Orthorhombic La4Zn3Cu from first principles

La4Zn3Cu was built from La4Ir3Cu (Pmm2) by replacing Ir by Zn.

The geometry is from r2SCAN (VASP, 500 eV cutoff) under symmetry constraints. Values from PBEsol (VASP) and the machine-learned potential PET-OMat-S follow a separate relaxation.

Computing times, on virtual CPUs of a shared Intel Xeon server
Method | k-points | One run
r2SCAN (VASP) | 10×9×4 | 6 min on 16 CPUs
PBEsol (VASP) | 10×9×4 | 3.3 min on 8 CPUs
PET-OMat-S | n/a | under 1 s on 1 CPU
One run is the wall time to compute the 8-atom cell from scratch, at fixed geometry with those k-points, plus any analysis of its bands, orbitals and charges, which differs between methods.

The density of states is a broadened average over interpolated bands, and can be 20% or more from the value at the Fermi level itself.

Method | Formation energy (eV/atom) | Volume per atom (Å³) | Bulk modulus (GPa) | Density of states at E_F (states/eV per atom)
r2SCAN | −0.246 | 26.26 | n/a | 1.05
PBEsol | −0.201 | 24.70 | n/a | 1.06
PET-OMat-S | −0.242 | 26.46 | 39 | n/a

It has no band gap in r2SCAN. r2SCAN in the program GPAW has no result, as it didn't converge within the allowed steps.

At 0 K, PET-OMat-S finds it unstable, with imaginary vibration in a supercell of 64 atoms (down to 38i cm⁻¹).

data_La4Zn3Cu
_symmetry_space_group_name_H-M 'Pmm2'
_symmetry_Int_Tables_number 25
_cell_length_a 3.817
_cell_length_b 4.578
_cell_length_c 12.024
_cell_angle_alpha 90
_cell_angle_beta 90
_cell_angle_gamma 90
loop_
_atom_site_label
_atom_site_fract_x
_atom_site_fract_y
_atom_site_fract_z
Cu1 0.5 0.5 0.0785
La1 0 0 0.9922
La2 0 0.5 0.2821
La3 0.5 0 0.486
La4 0.5 0.5 0.7929
Zn1 0 0 0.7018
Zn2 0 0.5 0.5771
Zn3 0.5 0 0.1982